Relaxed structures: SrCuGa6

One point defect at a time was put into SrCuGa6: Ga vacancy (next to 5 Ga); Ga vacancy (next to 2 Cu and 3 Ga). The perfect cell has 32 atoms. Its lattice was held, and the atoms relaxed.

SrCuGa6 (P4/mmm), relaxed in PBEsol:
{"group": "P4/mmm", "cell": {"a": 4.362, "c": 7.816}, "sites": [["Cu", "1b", 0, 0, 0.5], ["Ga", "2h", 0.5, 0.5, 0.1571], ["Ga", "4i", 0, 0.5, 0.3341], ["Sr", "1a", 0, 0, 0]]}

SrCuGa6 (P4/mmm), relaxed in r2SCAN+rVV10:
{"group": "P4/mmm", "cell": {"a": 4.369, "c": 7.804}, "sites": [["Cu", "1b", 0, 0, 0.5], ["Ga", "2h", 0.5, 0.5, 0.1578], ["Ga", "4i", 0, 0.5, 0.3344], ["Sr", "1a", 0, 0, 0]]}

A neutral Ga vacancy (next to 5 Ga) in SrCuGa6 (P4/mmm), 32-atom cell, relaxed in r2SCAN:
{"group": "I4mm", "cell": {"a": 8.785, "c": 15.665}, "sites": [["Cu", "8c", 0.2481, 0.2481, 0.4987], ["Ga", "2a", 0, 0, 0.1808], ["Ga", "2a", 0, 0, 0.6703], ["Ga", "2a", 0, 0, 0.8293], ["Ga", "4b", 0, 0.5, 0.1727], ["Ga", "4b", 0, 0.5, 0.3327], ["Ga", "8d", 0, 0.2253, 0.4132], ["Ga", "8d", 0, 0.2472, 0.0827], ["Ga", "8d", 0, 0.2506, 0.9178], ["Ga", "8d", 0, 0.2538, 0.582], ["Sr", "8c", 0.2488, 0.2488, 0.2507]]}

A neutral Ga vacancy (next to 5 Ga) in SrCuGa6 (P4/mmm), 32-atom cell, relaxed in PBEsol:
{"group": "I4mm", "cell": {"a": 8.724, "c": 15.631}, "sites": [["Cu", "8c", 0.2485, 0.2485, 0.4986], ["Ga", "2a", 0, 0, 0.1899], ["Ga", "2a", 0, 0, 0.6702], ["Ga", "2a", 0, 0, 0.8289], ["Ga", "4b", 0, 0.5, 0.1726], ["Ga", "4b", 0, 0.5, 0.3318], ["Ga", "8d", 0, 0.2248, 0.4109], ["Ga", "8d", 0, 0.2431, 0.0844], ["Ga", "8d", 0, 0.251, 0.918], ["Ga", "8d", 0, 0.2537, 0.581], ["Sr", "8c", 0.2492, 0.2492, 0.7506]]}

A neutral Ga vacancy (next to 5 Ga) in SrCuGa6 (P4/mmm), 32-atom cell, relaxed in r2SCAN+rVV10:
{"group": "I4mm", "cell": {"a": 8.739, "c": 15.609}, "sites": [["Cu", "8c", 0.2482, 0.2482, 0.4987], ["Ga", "2a", 0, 0, 0.1824], ["Ga", "2a", 0, 0, 0.6702], ["Ga", "2a", 0, 0, 0.829], ["Ga", "4b", 0, 0.5, 0.1728], ["Ga", "4b", 0, 0.5, 0.3326], ["Ga", "8d", 0, 0.2251, 0.4127], ["Ga", "8d", 0, 0.2467, 0.083], ["Ga", "8d", 0, 0.2505, 0.9178], ["Ga", "8d", 0, 0.2539, 0.5818], ["Sr", "8c", 0.2491, 0.2491, 0.2507]]}

A neutral Ga vacancy (next to 2 Cu and 3 Ga) in SrCuGa6 (P4/mmm), 32-atom cell, relaxed in r2SCAN:
{"group": "Imm2", "cell": {"a": 8.785, "b": 8.785, "c": 15.665}, "sites": [["Cu", "4c", 0.2478, 0.5, 0.0005], ["Cu", "4c", 0.2489, 0.5, 0.4985], ["Ga", "2a", 0, 0, 0.0827], ["Ga", "2a", 0, 0, 0.5698], ["Ga", "2a", 0, 0, 0.9175], ["Ga", "2b", 0, 0.5, 0.084], ["Ga", "2b", 0, 0.5, 0.4155], ["Ga", "2b", 0, 0.5, 0.5825], ["Ga", "2b", 0, 0.5, 0.9178], ["Ga", "4d", 0, 0.2395, 0.3335], ["Ga", "4d", 0, 0.2463, 0.6714], ["Ga", "4d", 0, 0.2494, 0.8303], ["Ga", "4d", 0, 0.25, 0.1728], ["Ga", "8e", 0.2455, 0.2446, 0.4172], ["Ga", "8e", 0.2482, 0.2492, 0.5821], ["Sr", "4c", 0.2469, 0.5, 0.7501], ["Sr", "4c", 0.2484, 0.5, 0.2509]]}

A neutral Ga vacancy (next to 2 Cu and 3 Ga) in SrCuGa6 (P4/mmm), 32-atom cell, relaxed in PBEsol:
{"group": "Imm2", "cell": {"a": 8.724, "b": 8.724, "c": 15.631}, "sites": [["Cu", "4c", 0.2457, 0, 0.0002], ["Cu", "4c", 0.2491, 0, 0.4986], ["Ga", "2a", 0, 0, 0.085], ["Ga", "2a", 0, 0, 0.4146], ["Ga", "2a", 0, 0, 0.5825], ["Ga", "2a", 0, 0, 0.9169], ["Ga", "2b", 0, 0.5, 0.0832], ["Ga", "2b", 0, 0.5, 0.5665], ["Ga", "2b", 0, 0.5, 0.9171], ["Ga", "4d", 0, 0.2504, 0.1749], ["Ga", "4d", 0, 0.251, 0.8288], ["Ga", "4d", 0, 0.2558, 0.6708], ["Ga", "4d", 0, 0.2672, 0.3348], ["Ga", "8e", 0.2473, 0.2548, 0.4172], ["Ga", "8e", 0.2499, 0.2507, 0.5827], ["Sr", "4c", 0.2453, 0, 0.7495], ["Sr", "4c", 0.2475, 0, 0.2514]]}

A neutral Ga vacancy (next to 2 Cu and 3 Ga) in SrCuGa6 (P4/mmm), 32-atom cell, relaxed in r2SCAN+rVV10:
{"group": "Imm2", "cell": {"a": 8.739, "b": 8.739, "c": 15.609}, "sites": [["Cu", "4c", 0.2479, 0.5, 0.0002], ["Cu", "4c", 0.2489, 0.5, 0.4986], ["Ga", "2a", 0, 0, 0.0828], ["Ga", "2a", 0, 0, 0.5696], ["Ga", "2a", 0, 0, 0.9174], ["Ga", "2b", 0, 0.5, 0.0841], ["Ga", "2b", 0, 0.5, 0.4154], ["Ga", "2b", 0, 0.5, 0.5826], ["Ga", "2b", 0, 0.5, 0.9176], ["Ga", "4d", 0, 0.2381, 0.3336], ["Ga", "4d", 0, 0.2459, 0.6714], ["Ga", "4d", 0, 0.2493, 0.83], ["Ga", "4d", 0, 0.25, 0.1732], ["Ga", "8e", 0.2457, 0.2449, 0.4171], ["Ga", "8e", 0.2484, 0.2491, 0.5822], ["Sr", "4c", 0.2468, 0.5, 0.75], ["Sr", "4c", 0.2483, 0.5, 0.251]]}
